Relaxed structures: CdTe

The amount of Ca in CdTe was varied, by putting it in place of one Cd atom in cells of 54, 24 and 12 atoms. In each cell the atoms and the lattice relaxed.

Ca substituting for Cd in CdTe (P3121), 3.7% Ca, relaxed in r2SCAN (our DFT code):
54
Lattice="6.813 4.0254 -10.54 6.813 -4.0254 10.54 0 -7.8516 -10.4629" pbc="T T T"
Te 7.954 -1.977 -15.842
Cd 5.678 -1.796 -14.109
Cd 3.371 -5.787 -13.981
Cd 7.826 -5.761 -13.943
Te 4.601 -3.796 -12.354
Te 6.834 0.076 -12.279
Te 9.119 -3.886 -12.241
Cd 5.63 -5.825 -10.559
Cd 10.184 -5.938 -10.499
Cd 7.883 -1.968 -10.53
Cd 5.678 1.947 -10.448
Te 3.36 -5.584 -8.935
Te 7.913 -5.844 -8.767
Te 5.652 -1.851 -8.768
Te 10.18 -1.887 -8.763
Te 12.457 -5.838 -8.722
Te 7.954 2.129 -8.715
Ca 3.138 -7.875 -6.97
Cd 7.096 -7.875 -6.97
Cd 11.464 -7.875 -6.97
Cd 4.647 -3.876 -7.016
Cd 9.153 -3.907 -7.022
Cd 6.963 0.048 -7.032
Te 5.558 -5.999 -5.305
Te 10.172 -5.913 -5.266
Te 3.367 -1.987 -5.254
Te 7.912 -1.993 -5.257
Te 5.644 1.965 -5.295
Te 12.465 -2.023 -5.249
Te 10.173 1.71 -5.082
Cd 7.884 -5.918 -3.509
Cd 1.07 -1.906 -3.487
Cd 5.614 -1.883 -3.514
Cd 10.163 -1.913 -3.475
Cd 5.63 -9.926 -3.381
Cd 3.261 -5.781 -3.447
Te 2.306 0.012 -1.776
Te 6.798 -7.909 -1.736
Te 4.592 -3.95 -1.739
Te 9.028 -3.95 -1.739
Te 11.414 -0.078 -1.663
Te 6.798 0.01 -1.741
Cd 7.826 -9.99 0.003
Cd 5.614 -6.016 0.037
Cd 10.163 -5.986 -0.002
Cd 3.261 -2.118 -0.031
Cd 7.884 -1.981 0.032
Te 7.912 -5.906 1.78
Te 10.172 -1.987 1.789
Te 5.558 -1.9 1.828
Cd 4.647 -4.024 3.539
Cd 9.153 -3.992 3.545
Cd 6.963 -7.947 3.555
Te 7.913 -2.055 5.29

Ca substituting for Cd in CdTe (P3121), 3.7% Ca, relaxed in PBEsol (our DFT code):
54
Lattice="6.7407 3.9819 -10.3323 6.7407 -3.9819 10.3323 0 -7.7603 -10.2544" pbc="T T T"
Te 7.856 -2.015 -15.558
Cd 5.597 -1.705 -13.848
Cd 3.281 -5.64 -13.693
Cd 7.675 -5.58 -13.673
Te 4.604 -3.744 -12.11
Te 9.081 -3.833 -12.01
Te 6.805 0.077 -12.036
Cd 10.022 -5.947 -10.3
Cd 5.496 -5.836 -10.339
Cd 7.761 -2.019 -10.33
Cd 5.597 1.86 -10.223
Te 3.264 -5.466 -8.75
Te 7.796 -5.74 -8.598
Te 5.578 -1.787 -8.591
Te 10.046 -1.818 -8.588
Te 12.283 -5.725 -8.542
Te 7.856 2.17 -8.513
Cd 9.12 -3.857 -6.89
Cd 4.68 -3.834 -6.884
Cd 6.983 0.052 -6.889
Ca 3.234 -7.785 -6.831
Cd 7.104 -7.785 -6.831
Cd 11.412 -7.785 -6.831
Te 5.511 -5.94 -5.192
Te 10.05 -5.87 -5.165
Te 3.306 -2.009 -5.151
Te 5.542 1.899 -5.197
Te 7.806 -2.001 -5.148
Te 12.318 -2.04 -5.148
Te 10.004 1.639 -4.989
Cd 7.783 -5.811 -3.423
Cd 3.194 -5.641 -3.401
Cd 1.02 -1.808 -3.409
Cd 5.51 -1.794 -3.439
Cd 10.024 -1.825 -3.411
Cd 5.496 -9.733 -3.322
Te 6.766 -7.836 -1.693
Te 4.578 -3.904 -1.703
Te 8.975 -3.904 -1.703
Te 2.341 0.006 -1.729
Te 6.766 0.027 -1.714
Te 11.344 -0.083 -1.629
Cd 7.675 -9.989 0.012
Cd 5.51 -6.015 0.032
Cd 10.024 -5.984 0.004
Cd 3.194 -2.167 -0.005
Cd 7.783 -1.998 0.016
Te 7.806 -5.807 1.741
Te 5.511 -1.869 1.785
Te 10.05 -1.938 1.758
Cd 6.983 -7.861 3.483
Cd 4.68 -3.975 3.477
Cd 9.12 -3.951 3.483
Te 7.796 -2.069 5.192

Ca substituting for Cd in CdTe (P3121), 3.7% Ca, relaxed in HSE06 (our DFT code):
54
Lattice="6.8266 4.0292 -10.4946 6.8266 -4.0292 10.4946 0 -7.8768 -10.4247" pbc="T T T"
Cd 5.698 -1.833 -14.045
Cd 3.401 -5.839 -13.933
Cd 7.869 -5.824 -13.888
Te 4.594 -3.817 -12.304
Te 9.117 -3.906 -12.188
Te 6.829 0.069 -12.228
Cd 10.228 -5.929 -10.454
Cd 5.677 -5.814 -10.521
Cd 7.917 -1.948 -10.486
Cd 5.698 1.971 -10.412
Te 3.393 -5.623 -8.907
Te 7.943 -5.881 -8.73
Te 12.5 -5.879 -8.689
Te 5.67 -1.881 -8.734
Te 10.212 -1.919 -8.732
Te 7.974 2.094 -8.692
Cd 4.61 -3.886 -6.985
Cd 9.136 -3.922 -6.992
Cd 6.928 0.041 -7.003
Ca 3.068 -7.899 -6.946
Cd 7.046 -7.899 -6.946
Cd 11.446 -7.899 -6.946
Te 1.147 -5.985 -5.27
Te 5.571 -6.001 -5.284
Te 5.673 1.988 -5.273
Te 10.199 -5.918 -5.247
Te 3.386 -1.972 -5.23
Te 7.943 -1.981 -5.237
Te 12.497 -2.01 -5.228
Te 10.22 1.732 -5.055
Cd 7.914 -5.955 -3.5
Cd 1.09 -1.943 -3.476
Cd 5.648 -1.92 -3.502
Cd 10.203 -1.948 -3.458
Cd 5.677 -9.984 -3.371
Cd 3.287 -5.833 -3.426
Te 2.29 0.015 -1.774
Te 6.798 -7.926 -1.735
Te 4.588 -3.96 -1.734
Te 9.035 -3.96 -1.734
Te 11.421 -0.074 -1.658
Te 6.798 0.005 -1.733
Cd 7.869 -9.974 -0.004
Cd 5.648 -6 0.035
Cd 10.203 -5.973 -0.01
Cd 3.287 -2.088 -0.041
Cd 7.914 -1.965 0.032
Te 7.943 -5.939 1.769
Te 10.199 -2.002 1.779
Te 5.571 -1.92 1.816
Cd 6.928 -7.962 3.536
Cd 4.61 -4.034 3.517
Cd 9.136 -3.999 3.524
Te 7.943 -2.039 5.262

Ca substituting for Cd in CdTe (P3121), 8.33% Ca, relaxed in r2SCAN (our DFT code):
24
Lattice="9.0268 0 0 -4.5134 7.926 0.1257 0 0.1622 10.5833" pbc="T T T"
Cd 5.725 2.012 0.093
Te 5.711 5.652 1.699
Te 3.432 1.848 1.851
Te -0.983 1.901 1.862
Te 1.214 5.906 1.866
Ca 1.354 0.054 3.528
Cd 6.424 0.054 3.528
Cd 4.308 3.965 3.57
Cd -0.205 4.069 3.611
Te 5.727 2.128 5.315
Te 3.531 6.133 5.32
Te -1.081 6.186 5.33
Te 1.197 2.382 5.482
Cd 3.532 1.95 7.096
Cd 1.211 6.022 7.088
Cd -1.024 2.084 7.167
Cd -3.196 5.897 7.187
Te 2.203 0.135 8.819
Te 6.747 0.135 8.819
Te 4.512 4.021 8.839
Te -0.002 4.175 8.926
Cd 1.317 2.3 10.578
Cd 3.489 6.113 10.598
Cd -0.982 6.246 10.668

Ca substituting for Cd in CdTe (P3121), 8.33% Ca, relaxed in PBEsol (our DFT code):
24
Lattice="8.9242 0 0 -4.4621 7.8181 0.1238 0 0.1606 10.3791" pbc="T T T"
Cd 5.669 2.041 0.093
Cd -0.928 6.087 0.098
Te 5.683 5.526 1.673
Te 3.406 1.766 1.838
Te -0.97 1.874 1.812
Te 1.238 5.79 1.836
Ca 1.255 0.054 3.46
Cd 6.319 0.054 3.46
Cd 4.186 3.906 3.502
Cd -0.276 4.019 3.542
Te 5.7 2.135 5.207
Te 3.492 6.051 5.232
Te -1.056 6.159 5.205
Te 1.221 2.399 5.37
Cd 3.535 1.838 6.945
Cd 1.207 5.884 6.95
Cd -0.962 1.995 7.031
Cd -3.121 5.751 7.043
Te 2.124 0.134 8.649
Te 6.628 0.134 8.649
Te 4.408 3.958 8.662
Te -0.055 4.128 8.76
Cd 1.341 2.335 10.379
Cd 3.501 6.091 10.391

Ca substituting for Cd in CdTe (P3121), 8.33% Ca, relaxed in HSE06 (our DFT code):
24
Lattice="9.0505 0 0 -4.5253 7.9547 0.1175 0 0.1524 10.5436" pbc="T T T"
Cd 5.724 1.985 0.087
Te 5.699 5.697 1.675
Te 3.435 1.885 1.832
Te -0.99 1.93 1.855
Te 1.197 5.955 1.851
Ca 1.41 0.051 3.515
Cd 6.511 0.051 3.515
Cd 4.381 3.972 3.551
Cd -0.145 4.084 3.596
Te 5.722 2.101 5.296
Te 3.535 6.127 5.291
Te -1.09 6.171 5.315
Te 1.173 2.36 5.472
Cd 3.515 1.987 7.073
Cd -1.067 2.124 7.141
Cd 1.199 6.071 7.059
Cd -3.227 5.942 7.156
Te 2.229 0.127 8.786
Te 6.781 0.127 8.786
Te 4.546 4.028 8.803
Te 0.021 4.181 8.887
Cd 1.298 2.266 10.534
Cd 3.458 6.085 10.55
Cd -1.01 6.222 10.617

Ca substituting for Cd in CdTe (P3121), 16.7% Ca, relaxed in r2SCAN (our DFT code):
12
Lattice="4.4809 0 0 -2.2404 3.9928 0.1148 0 0.5918 21.2732" pbc="T T T"
Te 3.439 1.567 1.775
Ca 1.206 0.099 3.546
Te 1.199 2.623 5.431
Cd -1.041 2.594 7.247
Te 2.339 0.54 8.929
Cd 1.222 2.485 10.722
Te -1.017 2.444 12.5
Cd 2.353 0.395 14.182
Te 1.223 2.338 15.979
Cd 3.463 2.297 17.757
Te 0.099 4.242 19.55
Cd 1.199 2.188 21.232

Ca substituting for Cd in CdTe (P3121), 16.7% Ca, relaxed in PBEsol (our DFT code):
12
Lattice="4.439 0 0 -2.2195 3.952 0.1187 0 0.6173 20.9032" pbc="T T T"
Te 3.401 1.556 1.747
Ca 1.186 0.103 3.484
Te 1.182 2.602 5.34
Cd -1.042 2.616 7.125
Te 2.333 0.557 8.774
Cd 1.206 2.465 10.539
Te -1.008 2.448 12.287
Cd 2.351 0.412 13.936
Te 1.211 2.327 15.703
Cd 3.426 2.31 17.451
Te 0.113 4.218 19.215
Cd 1.178 2.16 20.865

Ca substituting for Cd in CdTe (P3121), 16.7% Ca, relaxed in r2SCAN+rVV10 (VASP):
12
Lattice="4.4617 0 0 -2.2308 3.9669 0.1156 0 0.5938 21.2212" pbc="T T T"
Te 3.426 1.552 1.77
Ca 1.201 0.099 3.537
Te 1.195 2.613 5.419
Cd -1.037 2.586 7.23
Te 2.332 0.541 8.908
Cd 1.216 2.471 10.698
Te -1.014 2.431 12.469
Cd 2.338 0.396 14.147
Te 1.217 2.327 15.941
Cd 3.447 2.288 17.713
Te 0.101 4.217 19.503
Cd 1.194 2.172 21.18

Ca substituting for Cd in CdTe (P3121), 16.7% Ca, relaxed in HSE06 (our DFT code):
12
Lattice="4.4851 0 0 -2.2426 3.9987 0.1138 0 0.5894 21.2074" pbc="T T T"
Te 3.445 1.578 1.764
Ca 1.211 0.098 3.535
Te 1.202 2.617 5.419
Cd -1.04 2.591 7.229
Te 2.34 0.537 8.906
Cd 1.223 2.488 10.693
Te -1.019 2.442 12.463
Cd 2.347 0.393 14.138
Te 1.223 2.343 15.927
Cd 3.466 2.296 17.698
Te 0.097 4.248 19.485
Cd 1.203 2.193 21.161
